Relaxed structures: Hf2Ru

In Hf2Ru, every Ru atom was replaced by Co or Rh. Each began in the structure of Hf2Ru, and the atoms and the lattice relaxed within its symmetry.

Hf2Ru (P-3m1), relaxed in PBEsol (our DFT code):
{"group": "P-3m1", "cell": {"a": 4.675, "c": 5.65}, "sites": [["Hf", "1a", 0, 0, 0], ["Hf", "1b", 0, 0, 0.5], ["Hf", "2d", "1/3", "2/3", 0.1888], ["Ru", "2d", "1/3", "2/3", 0.6746]]}

Hf2Ru (P-3m1), relaxed in optB88-vdW (VASP):
{"group": "P-3m1", "cell": {"a": 4.726, "c": 5.682}, "sites": [["Hf", "1a", 0, 0, 0], ["Hf", "1b", 0, 0, 0.5], ["Hf", "2d", "1/3", "2/3", 0.1893], ["Ru", "2d", "1/3", "2/3", 0.6767]]}

Hf2Ru (P-3m1), relaxed in MS1 (VASP):
{"group": "P-3m1", "cell": {"a": 4.679, "c": 5.663}, "sites": [["Hf", "1a", 0, 0, 0], ["Hf", "1b", 0, 0, 0.5], ["Hf", "2d", "1/3", "2/3", 0.188], ["Ru", "2d", "1/3", "2/3", 0.6729]]}

Hf2Ru (P-3m1), relaxed in r2SCAN (GPAW):
{"group": "P-3m1", "cell": {"a": 4.735, "c": 5.674}, "sites": [["Hf", "1a", 0, 0, 0], ["Hf", "1b", 0, 0, 0.5], ["Hf", "2d", "1/3", "2/3", 0.1888], ["Ru", "2d", "1/3", "2/3", 0.6777]]}

Hf2Co (P-3m1), unstable to distortion according to a learned potential, relaxed in optB88-vdW (VASP):
{"group": "P-3m1", "cell": {"a": 4.46, "c": 6.181}, "sites": [["Co", "2d", "1/3", "2/3", 0.7463], ["Hf", "1a", 0, 0, 0], ["Hf", "1b", 0, 0, 0.5], ["Hf", "2d", "1/3", "2/3", 0.2311]]}

Hf2Co (P-3m1), unstable to distortion according to a learned potential, relaxed in MS1 (VASP):
{"group": "P-3m1", "cell": {"a": 4.406, "c": 6.179}, "sites": [["Co", "2d", "1/3", "2/3", 0.7468], ["Hf", "1a", 0, 0, 0], ["Hf", "1b", 0, 0, 0.5], ["Hf", "2d", "1/3", "2/3", 0.2319]]}

Hf2Rh (P-3m1), relaxed in optB88-vdW (VASP):
{"group": "P-3m1", "cell": {"a": 4.713, "c": 5.745}, "sites": [["Hf", "1a", 0, 0, 0], ["Hf", "1b", 0, 0, 0.5], ["Hf", "2d", "1/3", "2/3", 0.1807], ["Rh", "2d", "1/3", "2/3", 0.6651]]}

Hf2Rh (P-3m1), relaxed in MS1 (VASP):
{"group": "P-3m1", "cell": {"a": 4.671, "c": 5.696}, "sites": [["Hf", "1a", 0, 0, 0], ["Hf", "1b", 0, 0, 0.5], ["Hf", "2d", "1/3", "2/3", 0.178], ["Rh", "2d", "1/3", "2/3", 0.6624]]}

Hf2Rh (P-3m1), relaxed in r2SCAN (GPAW):
{"group": "P-3m1", "cell": {"a": 4.725, "c": 5.725}, "sites": [["Hf", "1a", 0, 0, 0], ["Hf", "1b", 0, 0, 0.5], ["Hf", "2d", "1/3", "2/3", 0.1823], ["Rh", "2d", "1/3", "2/3", 0.667]]}

Hf2Rh (P-3m1), relaxed in HSE06 (our DFT code):
{"group": "P-3m1", "cell": {"a": 4.694, "c": 5.801}, "sites": [["Hf", "1a", 0, 0, 0], ["Hf", "1b", 0, 0, 0.5], ["Hf", "2d", "1/3", "2/3", 0.1839], ["Rh", "2d", "1/3", "2/3", 0.6561]]}

Hf2Co (P-3m1), held on the lattice of Hf2Ru, relaxed in PBEsol (our DFT code):
{"group": "P-3m1", "cell": {"a": 4.675, "c": 5.65}, "sites": [["Co", "2d", "1/3", "2/3", 0.74], ["Hf", "1a", 0, 0, 0], ["Hf", "1b", 0, 0, 0.5], ["Hf", "2d", "1/3", "2/3", 0.2032]]}

Hf2Co (P-3m1), held on the lattice of Hf2Ru, relaxed in optB88-vdW (VASP):
{"group": "P-3m1", "cell": {"a": 4.724, "c": 5.688}, "sites": [["Co", "2d", "1/3", "2/3", 0.7418], ["Hf", "1a", 0, 0, 0], ["Hf", "1b", 0, 0, 0.5], ["Hf", "2d", "1/3", "2/3", 0.2032]]}

Hf2Co (P-3m1), held on the lattice of Hf2Ru, relaxed in MS1 (VASP):
{"group": "P-3m1", "cell": {"a": 4.679, "c": 5.662}, "sites": [["Co", "2d", "1/3", "2/3", 0.7394], ["Hf", "1a", 0, 0, 0], ["Hf", "1b", 0, 0, 0.5], ["Hf", "2d", "1/3", "2/3", 0.1999]]}

Hf2Co (P-3m1), held on the lattice of Hf2Ru, relaxed in r2SCAN (GPAW):
{"group": "P-3m1", "cell": {"a": 4.736, "c": 5.671}, "sites": [["Co", "2d", "1/3", "2/3", 0.743], ["Hf", "1a", 0, 0, 0], ["Hf", "1b", 0, 0, 0.5], ["Hf", "2d", "1/3", "2/3", 0.2065]]}

Hf2Co (P-3m1), held on the lattice of Hf2Ru, relaxed in HSE06 (our DFT code):
{"group": "P-3m1", "cell": {"a": 4.752, "c": 5.633}, "sites": [["Co", "2d", "1/3", "2/3", 0.7472], ["Hf", "1a", 0, 0, 0], ["Hf", "1b", 0, 0, 0.5], ["Hf", "2d", "1/3", "2/3", 0.1951]]}
